Relaxed structures: Cs2TiF2Br4

In Cs2TiF2Br4, every Br atom was replaced by Cl or I. Each began in the structure of Cs2TiF2Br4, and the atoms and the lattice relaxed within its symmetry.

Cs2TiF2Br4 (C2/m), relaxed in r2SCAN (VASP):
{"group": "C2/m", "cell": {"a": 12.739, "b": 7.58, "c": 7.563, "beta": 126.15}, "sites": [["Br", "8j", 0.0305, 0.2372, 0.2652], ["Cs", "4i", 0.2496, 0, 0.7974], ["F", "4i", 0.1752, 0, 0.1258], ["Ti", "2a", 0, 0, 0]]}

Cs2TiF2Br4 (C2/m), relaxed in LDA (GPAW):
{"group": "C2/m", "cell": {"a": 12.139, "b": 7.174, "c": 7.22, "beta": 125.96}, "sites": [["Br", "8j", 0.0325, 0.2463, 0.7897], ["Cs", "4i", 0.2493, 0, 0.6978], ["F", "4i", 0.1819, 0, 0.2306], ["Ti", "2a", 0, 0, 0]]}

Cs2TiF2Cl4 (C2/m), relaxed in PBEsol (VASP):
{"group": "C2/m", "cell": {"a": 12.198, "b": 7.071, "c": 7.154, "beta": 125.63}, "sites": [["Cl", "8j", 0.0216, 0.2357, 0.2534], ["Cs", "4i", 0.2484, 0, 0.7797], ["F", "4i", 0.1838, 0, 0.1443], ["Ti", "2a", 0, 0, 0]]}

Cs2TiF2Cl4 (C2/m), relaxed in LDA (SIESTA):
{"group": "C2/m", "cell": {"a": 11.886, "b": 6.745, "c": 6.84, "beta": 124.76}, "sites": [["Cl", "8j", 0.0199, 0.2449, 0.7785], ["Cs", "4i", 0.2488, 0, 0.717], ["F", "4i", 0.1862, 0, 0.2203], ["Ti", "2a", 0, 0, 0]]}

Cs2TiF2I4 (C2/m), relaxed in PBEsol (VASP):
{"group": "C2/m", "cell": {"a": 12.997, "b": 8.114, "c": 7.903, "beta": 126.15}, "sites": [["Cs", "4i", 0.2497, 0.5, 0.1874], ["F", "4i", 0.1696, 0, 0.1113], ["I", "8j", 0.0374, 0.2419, 0.2792], ["Ti", "2a", 0, 0, 0]]}

Cs2TiF2I4 (C2/m), relaxed in LDA (GPAW):
{"group": "C2/m", "cell": {"a": 12.683, "b": 7.846, "c": 7.684, "beta": 127.06}, "sites": [["Cs", "4i", 0.2496, 0.5, 0.1803], ["F", "4i", 0.1744, 0, 0.116], ["I", "8j", 0.0416, 0.2474, 0.2883], ["Ti", "2a", 0, 0, 0]]}

Cs2TiF2I4 (C2/m), held on the lattice of Cs2TiF2Br4, relaxed in r2SCAN (VASP):
{"group": "C2/m", "cell": {"a": 12.737, "b": 7.581, "c": 7.563, "beta": 126.15}, "sites": [["Cs", "4i", 0.2487, 0.5, 0.1777], ["F", "4i", 0.175, 0, 0.1205], ["I", "8j", 0.042, 0.2535, 0.2948], ["Ti", "2a", 0, 0, 0]]}

Cs2TiF2I4 (C2/m), held on the lattice of Cs2TiF2Br4, relaxed in PBEsol (VASP):
{"group": "C2/m", "cell": {"a": 12.523, "b": 7.486, "c": 7.444, "beta": 125.85}, "sites": [["Cs", "4i", 0.2488, 0.5, 0.1811], ["F", "4i", 0.1773, 0, 0.1227], ["I", "8j", 0.0407, 0.2554, 0.2958], ["Ti", "2a", 0, 0, 0]]}

Cs2TiF2I4 (C2/m), held on the lattice of Cs2TiF2Br4, relaxed in LDA (SIESTA):
{"group": "C2/m", "cell": {"a": 12.132, "b": 7.191, "c": 7.224, "beta": 125.95}, "sites": [["Cs", "4i", 0.2468, 0.5, 0.3247], ["F", "4i", 0.1826, 0, 0.2341], ["I", "8j", 0.0475, 0.2592, 0.7865], ["Ti", "2a", 0, 0, 0]]}
